Relaxed structures: Li4ZnCd3As4

One point defect at a time was put into Li4ZnCd3As4: Li vacancy (4-fold site); As vacancy. The perfect cell has 24 atoms. Its lattice was held, and the atoms relaxed.

A neutral Li vacancy (4-fold site) in Li4ZnCd3As4 (P-43m), 24-atom cell, relaxed in PBE (GPAW):
{"group": "I-4m2", "cell": {"a": 8.823, "c": 12.478}, "sites": [["As", "8i", 0, 0.2409, 0.3696], ["As", "8i", 0, 0.2414, 0.8719], ["Cd", "2c", 0, 0.5, 0.25], ["Cd", "2d", 0, 0.5, 0.75], ["Cd", "8g", 0.2438, 0.2438, 0.5], ["Li", "2a", 0, 0, 0], ["Li", "4f", 0, 0.5, 0.0029], ["Li", "8h", 0.2494, 0.2506, 0.25], ["Zn", "4e", 0, 0, 0.2533]]}

A neutral As vacancy in Li4ZnCd3As4 (P-43m), 24-atom cell, relaxed in PBE (GPAW):
{"group": "R3m", "cell": {"a": 8.823, "c": 21.612}, "sites": [["As", "3a", 0, 0, 0.3799], ["As", "9b", 0.17, 0.3399, 0.2045], ["As", "9b", 0.1717, 0.3434, 0.7065], ["Cd", "9b", 0.0068, 0.5034, 0.9972], ["Cd", "9b", 0.0394, 0.5197, 0.502], ["Li", "3a", 0, 0, 0.2415], ["Li", "3a", 0, 0, 0.7452], ["Li", "9b", 0.0066, 0.5033, 0.2501], ["Li", "9b", 0.1685, 0.337, 0.084], ["Zn", "3a", 0, 0, 0.0189], ["Zn", "3a", 0, 0, 0.5021]]}
